Relaxed structures: FeB4

Films of FeB4 with (010) faces were cut to different thicknesses. Each has the bulk's composition, and bare surfaces. The in-plane lattice was held at the bulk's, and all atoms relaxed.

The (010) surface of FeB4 (Pnnm), 7.9 Å film, relaxed in PBEsol (Quantum ESPRESSO) (doubtful):
15
Lattice="2.9911 0 0 0 4.463 0 0 0 20.2383" pbc="T T F"
B 0 1.257 6.468
B 0 2.845 6.817
Fe 1.496 0.062 7.479
B 0 1.5 8.183
B 0 3.31 8.426
B 1.496 1.066 9.15
B 1.496 3.708 9.408
Fe 0 2.232 10.119
B 1.496 0.755 10.83
B 1.496 3.397 11.088
B 0 1.153 11.812
B 0 2.963 12.055
Fe 1.496 4.401 12.76
B 0 1.618 13.422
B 0 3.206 13.77
